Relaxed structures: Te

In pure Te, every Te atom was replaced by S or Se. Each began in the structure of Te, and the atoms and the lattice relaxed within its symmetry.

Se (P3221), relaxed in r2SCAN (VASP):
{"group": "P3_221", "cell": {"a": 4.49, "c": 4.991}, "sites": [["Se", "3a", 0, 0.218, "1/3"]]}
